Relaxed structures: PdGa5

One point defect at a time was put into PdGa5: Ga-on-Pd antisite; N interstitial. The perfect cell has 24 atoms. Its lattice was held, and the atoms relaxed.

A neutral Ga-on-Pd antisite in PdGa5 (I4/mcm), 24-atom cell, relaxed in r2SCAN (VASP):
{"group": "P422", "cell": {"a": 6.433, "c": 9.929}, "sites": [["Ga", "1a", 0, 0, 0], ["Ga", "2g", 0, 0, 0.252], ["Ga", "2h", 0.5, 0.5, 0.2527], ["Ga", "8p", 0.1453, 0.3556, 0.3913], ["Ga", "8p", 0.1498, 0.3605, 0.1157], ["Pd", "1b", 0, 0, 0.5], ["Pd", "1c", 0.5, 0.5, 0], ["Pd", "1d", 0.5, 0.5, 0.5]]}

A neutral Ga-on-Pd antisite in PdGa5 (I4/mcm), 24-atom cell, relaxed in PBEsol (VASP):
{"group": "P422", "cell": {"a": 6.383, "c": 9.951}, "sites": [["Ga", "1a", 0, 0, 0], ["Ga", "2g", 0, 0, 0.2521], ["Ga", "2h", 0.5, 0.5, 0.2527], ["Ga", "8p", 0.1459, 0.3551, 0.3908], ["Ga", "8p", 0.1505, 0.3597, 0.116], ["Pd", "1b", 0, 0, 0.5], ["Pd", "1c", 0.5, 0.5, 0], ["Pd", "1d", 0.5, 0.5, 0.5]]}

A neutral N interstitial in PdGa5 (I4/mcm), 24-atom cell, relaxed in r2SCAN (VASP):
{"group": "Amm2", "cell": {"a": 9.929, "b": 9.097, "c": 9.097}, "sites": [["Ga", "4c", 0.1337, 0, 0.8342], ["Ga", "4c", 0.1761, 0, 0.1204], ["Ga", "4c", 0.3563, 0, 0.3612], ["Ga", "4c", 0.367, 0, 0.651], ["Ga", "4d", 0, 0.2034, 0.2772], ["Ga", "4e", 0.5, 0.23, 0.2334], ["Ga", "8f", 0.1414, 0.146, 0.5148], ["Ga", "8f", 0.3645, 0.1493, 0.9846], ["N", "2a", 0, 0, 0.2039], ["Pd", "8f", 0.2517, 0.2496, 0.7474]]}

A neutral N interstitial in PdGa5 (I4/mcm), 24-atom cell, relaxed in PBEsol (VASP):
{"group": "Amm2", "cell": {"a": 9.951, "b": 9.027, "c": 9.027}, "sites": [["Ga", "4c", 0.1331, 0, 0.8339], ["Ga", "4c", 0.1746, 0, 0.1207], ["Ga", "4c", 0.3555, 0, 0.3625], ["Ga", "4c", 0.368, 0, 0.6537], ["Ga", "4d", 0, 0.2078, 0.2737], ["Ga", "4e", 0.5, 0.2276, 0.2336], ["Ga", "8f", 0.1398, 0.1473, 0.5138], ["Ga", "8f", 0.3652, 0.1497, 0.9847], ["N", "2a", 0, 0, 0.2069], ["Pd", "8f", 0.252, 0.2497, 0.7473]]}
